Relaxed structures: Ca2Au3Zn4Sn

In Ca2Au3Zn4Sn, one Au atom in 9 (8-fold site) was replaced by Ni, Pd or In. All runs used one cell of 30 atoms, in which the atoms and the lattice relaxed.

Ca2Au3Zn4Sn (C222), relaxed in r2SCAN:
{"group": "C222", "cell": {"a": 6.022, "b": 6.061, "c": 11.22}, "sites": [["Au", "2a", 0, 0, 0], ["Au", "4k", 0.25, 0.25, 0.6324], ["Ca", "4k", 0.25, 0.25, 0.2557], ["Sn", "2b", 0, 0.5, 0], ["Zn", "2c", 0, 0.5, 0.5], ["Zn", "2d", 0, 0, 0.5], ["Zn", "4k", 0.25, 0.25, 0.8548]]}

Ca2Au3Zn4Sn (C222), relaxed in PBEsol:
{"group": "C222", "cell": {"a": 5.934, "b": 5.961, "c": 11.321}, "sites": [["Au", "2a", 0, 0, 0], ["Au", "4k", 0.25, 0.25, 0.3659], ["Ca", "4k", 0.25, 0.25, 0.7428], ["Sn", "2b", 0, 0.5, 0], ["Zn", "2c", 0, 0.5, 0.5], ["Zn", "2d", 0, 0, 0.5], ["Zn", "4k", 0.25, 0.25, 0.1466]]}

Ca2Au3Zn4Sn (C222), relaxed in r2SCAN+rVV10:
{"group": "C222", "cell": {"a": 5.982, "b": 5.996, "c": 11.227}, "sites": [["Au", "2a", 0, 0, 0], ["Au", "4k", 0.25, 0.25, 0.633], ["Ca", "4k", 0.25, 0.25, 0.2558], ["Sn", "2b", 0, 0.5, 0], ["Zn", "2c", 0, 0.5, 0.5], ["Zn", "2d", 0, 0, 0.5], ["Zn", "4k", 0.25, 0.25, 0.8543]]}

Ca2Au3Zn4Sn (C222), relaxed in HSE06:
{"group": "C222", "cell": {"a": 6.056, "b": 6.119, "c": 11.342}, "sites": [["Au", "2a", 0, 0, 0], ["Au", "4k", 0.25, 0.25, 0.6334], ["Ca", "4k", 0.25, 0.25, 0.2543], ["Sn", "2b", 0, 0.5, 0], ["Zn", "2c", 0, 0.5, 0.5], ["Zn", "2d", 0, 0, 0.5], ["Zn", "4k", 0.25, 0.25, 0.8551]]}

Ni substituting for Au (8-fold site) in Ca2Au3Zn4Sn (C222), 1 in 9, relaxed in r2SCAN:
{"group": "C222", "cell": {"a": 5.949, "b": 17.884, "c": 11.329}, "sites": [["Au", "4g", 0, 0.3383, 0], ["Au", "4k", 0.25, 0.25, 0.3568], ["Au", "8l", 0.249, 0.0855, 0.6324], ["Ca", "4k", 0.25, 0.25, 0.7537], ["Ca", "8l", 0.2419, 0.4143, 0.2583], ["Ni", "2a", 0, 0, 0], ["Sn", "2b", 0, 0.5, 0], ["Sn", "4g", 0, 0.1571, 0], ["Zn", "2c", 0, 0.5, 0.5], ["Zn", "2d", 0, 0, 0.5], ["Zn", "4h", 0, 0.1711, 0.5], ["Zn", "4h", 0, 0.3293, 0.5], ["Zn", "4k", 0.25, 0.25, 0.1346], ["Zn", "8l", 0.2259, 0.0719, 0.8527]]}

Ni substituting for Au (8-fold site) in Ca2Au3Zn4Sn (C222), 1 in 9, relaxed in PBEsol:
{"group": "C222", "cell": {"a": 5.891, "b": 17.638, "c": 11.354}, "sites": [["Au", "4g", 0, 0.3373, 0], ["Au", "4k", 0.25, 0.25, 0.3572], ["Au", "8l", 0.249, 0.0852, 0.634], ["Ca", "4k", 0.25, 0.25, 0.7525], ["Ca", "8l", 0.2421, 0.4145, 0.2585], ["Ni", "2a", 0, 0, 0], ["Sn", "2b", 0, 0.5, 0], ["Sn", "4g", 0, 0.1579, 0], ["Zn", "2c", 0, 0.5, 0.5], ["Zn", "2d", 0, 0, 0.5], ["Zn", "4h", 0, 0.1705, 0.5], ["Zn", "4h", 0, 0.3299, 0.5], ["Zn", "4k", 0.25, 0.25, 0.1369], ["Zn", "8l", 0.2265, 0.0724, 0.8526]]}

Ni substituting for Au (8-fold site) in Ca2Au3Zn4Sn (C222), 1 in 9, relaxed in r2SCAN+rVV10:
{"group": "C222", "cell": {"a": 5.911, "b": 17.746, "c": 11.307}, "sites": [["Au", "4g", 0, 0.3379, 0], ["Au", "4k", 0.25, 0.25, 0.3571], ["Au", "8l", 0.249, 0.0854, 0.6329], ["Ca", "4k", 0.25, 0.25, 0.7533], ["Ca", "8l", 0.2421, 0.4144, 0.2583], ["Ni", "2a", 0, 0, 0], ["Sn", "2b", 0, 0.5, 0], ["Sn", "4g", 0, 0.1575, 0], ["Zn", "2c", 0, 0.5, 0.5], ["Zn", "2d", 0, 0, 0.5], ["Zn", "4h", 0, 0.1709, 0.5], ["Zn", "4h", 0, 0.3295, 0.5], ["Zn", "4k", 0.25, 0.25, 0.1355], ["Zn", "8l", 0.2262, 0.0721, 0.8527]]}

Ni substituting for Au (8-fold site) in Ca2Au3Zn4Sn (C222), 1 in 9, relaxed in HSE06:
{"group": "C222", "cell": {"a": 5.937, "b": 18.845, "c": 11.102}, "sites": [["Au", "4g", 0, 0.3469, 0], ["Au", "4k", 0.25, 0.25, 0.3409], ["Au", "8l", 0.2489, 0.09, 0.6204], ["Ca", "4k", 0.25, 0.25, 0.7681], ["Ca", "8l", 0.2371, 0.4102, 0.2642], ["Ni", "2a", 0, 0, 0], ["Sn", "2b", 0, 0.5, 0], ["Sn", "4g", 0, 0.1446, 0], ["Zn", "2c", 0, 0.5, 0.5], ["Zn", "2d", 0, 0, 0.5], ["Zn", "4h", 0, 0.1787, 0.5], ["Zn", "4h", 0, 0.3211, 0.5], ["Zn", "4k", 0.25, 0.25, 0.1096], ["Zn", "8l", 0.2216, 0.0648, 0.842]]}

Pd substituting for Au (8-fold site) in Ca2Au3Zn4Sn (C222), 1 in 9, relaxed in r2SCAN:
{"group": "C222", "cell": {"a": 5.995, "b": 17.912, "c": 11.334}, "sites": [["Au", "4g", 0, 0.3343, 0], ["Au", "4k", 0.25, 0.25, 0.362], ["Au", "8l", 0.2499, 0.0843, 0.6329], ["Ca", "4k", 0.25, 0.25, 0.7476], ["Ca", "8l", 0.2485, 0.416, 0.2571], ["Pd", "2a", 0, 0, 0], ["Sn", "2b", 0, 0.5, 0], ["Sn", "4g", 0, 0.1613, 0], ["Zn", "2c", 0, 0.5, 0.5], ["Zn", "2d", 0, 0, 0.5], ["Zn", "4h", 0, 0.1687, 0.5], ["Zn", "4h", 0, 0.3313, 0.5], ["Zn", "4k", 0.25, 0.25, 0.1407], ["Zn", "8l", 0.245, 0.0795, 0.8536]]}

Pd substituting for Au (8-fold site) in Ca2Au3Zn4Sn (C222), 1 in 9, relaxed in PBEsol:
{"group": "C222", "cell": {"a": 5.932, "b": 17.694, "c": 11.351}, "sites": [["Au", "4g", 0, 0.3339, 0], ["Au", "4k", 0.25, 0.25, 0.3616], ["Au", "8l", 0.2499, 0.0842, 0.6339], ["Ca", "4k", 0.25, 0.25, 0.7469], ["Ca", "8l", 0.2487, 0.416, 0.2574], ["Pd", "2a", 0, 0, 0], ["Sn", "2b", 0, 0.5, 0], ["Sn", "4g", 0, 0.1615, 0], ["Zn", "2c", 0, 0.5, 0.5], ["Zn", "2d", 0, 0, 0.5], ["Zn", "4h", 0, 0.1685, 0.5], ["Zn", "4h", 0, 0.3316, 0.5], ["Zn", "4k", 0.25, 0.25, 0.1419], ["Zn", "8l", 0.2453, 0.0797, 0.853]]}

Pd substituting for Au (8-fold site) in Ca2Au3Zn4Sn (C222), 1 in 9, relaxed in r2SCAN+rVV10:
{"group": "C222", "cell": {"a": 5.955, "b": 17.782, "c": 11.311}, "sites": [["Au", "4g", 0, 0.3341, 0], ["Au", "4k", 0.25, 0.25, 0.3621], ["Au", "8l", 0.2499, 0.0842, 0.6333], ["Ca", "4k", 0.25, 0.25, 0.7474], ["Ca", "8l", 0.2485, 0.416, 0.2569], ["Pd", "2a", 0, 0, 0], ["Sn", "2b", 0, 0.5, 0], ["Sn", "4g", 0, 0.1616, 0], ["Zn", "2c", 0, 0.5, 0.5], ["Zn", "2d", 0, 0, 0.5], ["Zn", "4h", 0, 0.1686, 0.5], ["Zn", "4h", 0, 0.3315, 0.5], ["Zn", "4k", 0.25, 0.25, 0.1414], ["Zn", "8l", 0.2452, 0.0797, 0.8534]]}

Pd substituting for Au (8-fold site) in Ca2Au3Zn4Sn (C222), 1 in 9, relaxed in HSE06:
{"group": "C222", "cell": {"a": 6.043, "b": 18.029, "c": 11.459}, "sites": [["Au", "4g", 0, 0.3348, 0], ["Au", "4k", 0.25, 0.25, 0.3603], ["Au", "8l", 0.2498, 0.0844, 0.6337], ["Ca", "4k", 0.25, 0.25, 0.7495], ["Ca", "8l", 0.2481, 0.4157, 0.256], ["Pd", "2a", 0, 0, 0], ["Sn", "2b", 0, 0.5, 0], ["Sn", "4g", 0, 0.1607, 0], ["Zn", "2c", 0, 0.5, 0.5], ["Zn", "2d", 0, 0, 0.5], ["Zn", "4h", 0, 0.1691, 0.5], ["Zn", "4h", 0, 0.3311, 0.5], ["Zn", "4k", 0.25, 0.25, 0.1395], ["Zn", "8l", 0.2446, 0.0791, 0.8535]]}

In substituting for Au (8-fold site) in Ca2Au3Zn4Sn (C222), 1 in 9, relaxed in r2SCAN:
{"group": "C222", "cell": {"a": 6.066, "b": 18.098, "c": 11.321}, "sites": [["Au", "4g", 0, 0.3333, 0], ["Au", "4k", 0.25, 0.25, 0.3689], ["Au", "8l", 0.2494, 0.4166, 0.6311], ["Ca", "4k", 0.25, 0.25, 0.7404], ["Ca", "8l", 0.2481, 0.0832, 0.2597], ["In", "2a", 0, 0, 0], ["Sn", "2b", 0, 0.5, 0], ["Sn", "4g", 0, 0.1701, 0], ["Zn", "2c", 0, 0.5, 0.5], ["Zn", "2d", 0, 0, 0.5], ["Zn", "4h", 0, 0.1666, 0.5], ["Zn", "4h", 0, 0.3332, 0.5], ["Zn", "4k", 0.25, 0.25, 0.1484], ["Zn", "8l", 0.242, 0.413, 0.8516]]}

In substituting for Au (8-fold site) in Ca2Au3Zn4Sn (C222), 1 in 9, relaxed in PBEsol:
{"group": "C222", "cell": {"a": 6.013, "b": 17.898, "c": 11.32}, "sites": [["Au", "4g", 0, 0.3332, 0], ["Au", "4k", 0.25, 0.25, 0.3685], ["Au", "8l", 0.2495, 0.4168, 0.6321], ["Ca", "4k", 0.25, 0.25, 0.7392], ["Ca", "8l", 0.2481, 0.0832, 0.2602], ["In", "2a", 0, 0, 0], ["Sn", "2b", 0, 0.5, 0], ["Sn", "4g", 0, 0.1704, 0], ["Zn", "2c", 0, 0.5, 0.5], ["Zn", "2d", 0, 0, 0.5], ["Zn", "4h", 0, 0.1664, 0.5], ["Zn", "4h", 0, 0.3335, 0.5], ["Zn", "4k", 0.25, 0.25, 0.1493], ["Zn", "8l", 0.2416, 0.4127, 0.8512]]}

In substituting for Au (8-fold site) in Ca2Au3Zn4Sn (C222), 1 in 9, relaxed in r2SCAN+rVV10:
{"group": "C222", "cell": {"a": 6.03, "b": 17.969, "c": 11.29}, "sites": [["Au", "4g", 0, 0.3333, 0], ["Au", "4k", 0.25, 0.25, 0.3689], ["Au", "8l", 0.2495, 0.4167, 0.6315], ["Ca", "4k", 0.25, 0.25, 0.7403], ["Ca", "8l", 0.2484, 0.0831, 0.2595], ["In", "2a", 0, 0, 0], ["Sn", "2b", 0, 0.5, 0], ["Sn", "4g", 0, 0.1703, 0], ["Zn", "2c", 0, 0.5, 0.5], ["Zn", "2d", 0, 0, 0.5], ["Zn", "4h", 0, 0.1664, 0.5], ["Zn", "4h", 0, 0.3334, 0.5], ["Zn", "4k", 0.25, 0.25, 0.1489], ["Zn", "8l", 0.2423, 0.4129, 0.8516]]}

In substituting for Au (8-fold site) in Ca2Au3Zn4Sn (C222), 1 in 9, relaxed in HSE06:
{"group": "C222", "cell": {"a": 6.113, "b": 18.173, "c": 11.476}, "sites": [["Au", "4g", 0, 0.3334, 0], ["Au", "4k", 0.25, 0.25, 0.3673], ["Au", "8l", 0.2493, 0.4165, 0.6321], ["Ca", "4k", 0.25, 0.25, 0.7412], ["Ca", "8l", 0.2472, 0.083, 0.2586], ["In", "2a", 0, 0, 0], ["Sn", "2b", 0, 0.5, 0], ["Sn", "4g", 0, 0.1701, 0], ["Zn", "2c", 0, 0.5, 0.5], ["Zn", "2d", 0, 0, 0.5], ["Zn", "4h", 0, 0.1667, 0.5], ["Zn", "4h", 0, 0.333, 0.5], ["Zn", "4k", 0.25, 0.25, 0.1482], ["Zn", "8l", 0.2411, 0.413, 0.8514]]}
